Relaxed structures: Ba2Cu2CoO2Se2

In Ba2Cu2CoO2Se2, every Co atom was replaced by Mn or Ni. Each began in the structure of Ba2Cu2CoO2Se2, and the atoms and the lattice relaxed within its symmetry.

Ba2Cu2NiO2Se2 (I4/mmm), spin-polarized, relaxed in r2SCAN (VASP):
{"group": "I4/mmm", "cell": {"a": 4.005, "c": 20.618}, "sites": [["Ba", "4e", 0, 0, 0.4121], ["Cu", "4d", 0, 0.5, 0.25], ["Ni", "2a", 0, 0, 0], ["O", "4c", 0, 0.5, 0], ["Se", "4e", 0, 0, 0.179]]}
